Relaxed structures: Ba4P2S

In Ba4P2S, one P atom in 8 was replaced by N, Se or Sb. All runs used one cell of 28 atoms, in which the atoms and the lattice relaxed.

Ba4P2S (I41/amd), relaxed in r2SCAN:
{"group": "I4_1/amd", "origin": 2, "cell": {"a": 9.446, "c": 13.322}, "sites": [["Ba", "16h", 0, 0.0218, 0.2604], ["P", "8d", 0, 0, 0.5], ["S", "4a", 0, 0.25, 0.875]]}

Ba4P2S (I41/amd), relaxed in PBEsol:
{"group": "I4_1/amd", "origin": 2, "cell": {"a": 9.305, "c": 13.122}, "sites": [["Ba", "16h", 0, 0.0212, 0.2601], ["P", "8d", 0, 0, 0.5], ["S", "4a", 0, 0.25, 0.875]]}

N substituting for P in Ba4P2S (I41/amd), 1 in 8, relaxed in r2SCAN:
{"group": "P2/m", "cell": {"a": 9.39, "b": 9.522, "c": 12.747, "beta": 90.92}, "sites": [["Ba", "2m", 0.0149, 0, 0.7183], ["Ba", "2m", 0.4664, 0, 0.7442], ["Ba", "2n", 0.0192, 0.5, 0.7531], ["Ba", "2n", 0.4678, 0.5, 0.7452], ["Ba", "4o", 0.2285, 0.2083, 0.4987], ["Ba", "4o", 0.2472, 0.2728, 0.9929], ["N", "1c", 0, 0, 0.5], ["P", "1b", 0, 0.5, 0], ["P", "1e", 0.5, 0.5, 0], ["P", "1g", 0.5, 0, 0.5], ["P", "4o", 0.2392, 0.2482, 0.7434], ["S", "2m", 0.2488, 0, 0.1327], ["S", "2n", 0.2522, 0.5, 0.3859]]}

N substituting for P in Ba4P2S (I41/amd), 1 in 8, relaxed in PBEsol:
{"group": "P2/m", "cell": {"a": 9.224, "b": 9.335, "c": 12.685, "beta": 90.95}, "sites": [["Ba", "2m", 0.0135, 0, 0.7176], ["Ba", "2m", 0.4695, 0, 0.7431], ["Ba", "2n", 0.0177, 0.5, 0.7547], ["Ba", "2n", 0.4706, 0.5, 0.7472], ["Ba", "4o", 0.2282, 0.2098, 0.5003], ["Ba", "4o", 0.2472, 0.2706, 0.9916], ["N", "1c", 0, 0, 0.5], ["P", "1b", 0, 0.5, 0], ["P", "1e", 0.5, 0.5, 0], ["P", "1g", 0.5, 0, 0.5], ["P", "4o", 0.2401, 0.2482, 0.7437], ["S", "2m", 0.2467, 0, 0.132], ["S", "2n", 0.2519, 0.5, 0.3853]]}

Se substituting for P in Ba4P2S (I41/amd), 1 in 8, relaxed in r2SCAN:
{"group": "P2/m", "cell": {"a": 9.408, "b": 9.481, "c": 13.359, "beta": 90.49}, "sites": [["Ba", "2m", 0.0202, 0, 0.7465], ["Ba", "2m", 0.4786, 0, 0.7413], ["Ba", "2n", 0.0163, 0.5, 0.7603], ["Ba", "2n", 0.476, 0.5, 0.7615], ["Ba", "4o", 0.2498, 0.2717, 0.9888], ["Ba", "4o", 0.2567, 0.2341, 0.511], ["P", "1b", 0, 0.5, 0], ["P", "1e", 0.5, 0.5, 0], ["P", "1g", 0.5, 0, 0.5], ["P", "4o", 0.2457, 0.2493, 0.7475], ["S", "2m", 0.2492, 0, 0.1224], ["S", "2n", 0.2574, 0.5, 0.3775], ["Se", "1c", 0, 0, 0.5]]}

Se substituting for P in Ba4P2S (I41/amd), 1 in 8, relaxed in PBEsol:
{"group": "P2/m", "cell": {"a": 9.27, "b": 9.328, "c": 13.145, "beta": 90.49}, "sites": [["Ba", "2m", 0.0197, 0, 0.7466], ["Ba", "2m", 0.4788, 0, 0.7416], ["Ba", "2n", 0.0158, 0.5, 0.76], ["Ba", "2n", 0.4762, 0.5, 0.7612], ["Ba", "4o", 0.2498, 0.2712, 0.9893], ["Ba", "4o", 0.2565, 0.2347, 0.5107], ["P", "1b", 0, 0.5, 0], ["P", "1e", 0.5, 0.5, 0], ["P", "1g", 0.5, 0, 0.5], ["P", "4o", 0.2455, 0.2493, 0.7476], ["S", "2m", 0.2494, 0, 0.1227], ["S", "2n", 0.2576, 0.5, 0.3768], ["Se", "1c", 0, 0, 0.5]]}

Sb substituting for P in Ba4P2S (I41/amd), 1 in 8, relaxed in r2SCAN:
{"group": "P2/m", "cell": {"a": 9.551, "b": 9.484, "c": 13.386, "beta": 90.52}, "sites": [["Ba", "2m", 0.03, 0, 0.7465], ["Ba", "2m", 0.4826, 0, 0.7596], ["Ba", "2n", 0.0251, 0.5, 0.7402], ["Ba", "2n", 0.4804, 0.5, 0.7361], ["Ba", "4o", 0.2514, 0.2743, 0.5092], ["Ba", "4o", 0.2633, 0.2369, 0.9864], ["P", "1d", 0.5, 0, 0], ["P", "1f", 0, 0.5, 0.5], ["P", "1h", 0.5, 0.5, 0.5], ["P", "4o", 0.2556, 0.2509, 0.7472], ["S", "2m", 0.2497, 0, 0.3788], ["S", "2n", 0.2512, 0.5, 0.1279], ["Sb", "1a", 0, 0, 0]]}

Sb substituting for P in Ba4P2S (I41/amd), 1 in 8, relaxed in PBEsol:
{"group": "P2/m", "cell": {"a": 9.407, "b": 9.342, "c": 13.177, "beta": 90.57}, "sites": [["Ba", "2m", 0.0289, 0, 0.7459], ["Ba", "2m", 0.4827, 0, 0.7593], ["Ba", "2n", 0.0243, 0.5, 0.7406], ["Ba", "2n", 0.4806, 0.5, 0.7366], ["Ba", "4o", 0.2514, 0.2738, 0.5088], ["Ba", "4o", 0.2635, 0.2377, 0.9868], ["P", "1d", 0.5, 0, 0], ["P", "1f", 0, 0.5, 0.5], ["P", "1h", 0.5, 0.5, 0.5], ["P", "4o", 0.255, 0.2509, 0.7473], ["S", "2m", 0.2511, 0, 0.3789], ["S", "2n", 0.2508, 0.5, 0.1283], ["Sb", "1a", 0, 0, 0]]}
